Relaxed structures: AuMnSn

The amount of Zn in AuMnSn was varied, by putting it in place of one Mn atom in cells of 24 and 12 atoms. In each cell the atoms and the lattice relaxed.

AuMnSn (F-43m), spin-polarized, relaxed in PBEsol (VASP):
{"group": "F-43m", "cell": {"a": 6.262}, "sites": [["Au", "4d", 0.25, 0.25, 0.75], ["Mn", "4b", 0, 0, 0.5], ["Sn", "4a", 0, 0, 0]]}

Zn substituting for Mn in AuMnSn (F-43m), 12.5% Zn, spin-polarized, relaxed in PBEsol (VASP):
{"group": "F-43m", "cell": {"a": 12.532}, "sites": [["Au", "16e", 0.1248, 0.1248, 0.3752], ["Au", "16e", 0.1254, 0.1254, 0.8746], ["Mn", "4c", 0.25, 0.25, 0.25], ["Mn", "24f", 0, 0, 0.2499], ["Sn", "4a", 0, 0, 0], ["Sn", "4b", 0, 0, 0.5], ["Sn", "24g", 0.0012, 0.25, 0.25], ["Zn", "4d", 0.25, 0.25, 0.75]]}

Zn substituting for Mn in AuMnSn (F-43m), 25% Zn, spin-polarized, relaxed in PBEsol (VASP):
{"group": "P-43m", "cell": {"a": 6.266}, "sites": [["Au", "4e", 0.2498, 0.2498, 0.7502], ["Mn", "3d", 0, 0, 0.5], ["Sn", "1a", 0, 0, 0], ["Sn", "3c", 0, 0.5, 0.5], ["Zn", "1b", 0.5, 0.5, 0.5]]}

Zn substituting for Mn in AuMnSn (F-43m), 25% Zn, spin-polarized, relaxed in r2SCAN (GPAW):
{"group": "P-43m", "cell": {"a": 6.347}, "sites": [["Au", "4e", 0.2512, 0.2512, 0.7488], ["Mn", "3d", 0, 0, 0.5], ["Sn", "1a", 0, 0, 0], ["Sn", "3c", 0, 0.5, 0.5], ["Zn", "1b", 0.5, 0.5, 0.5]]}
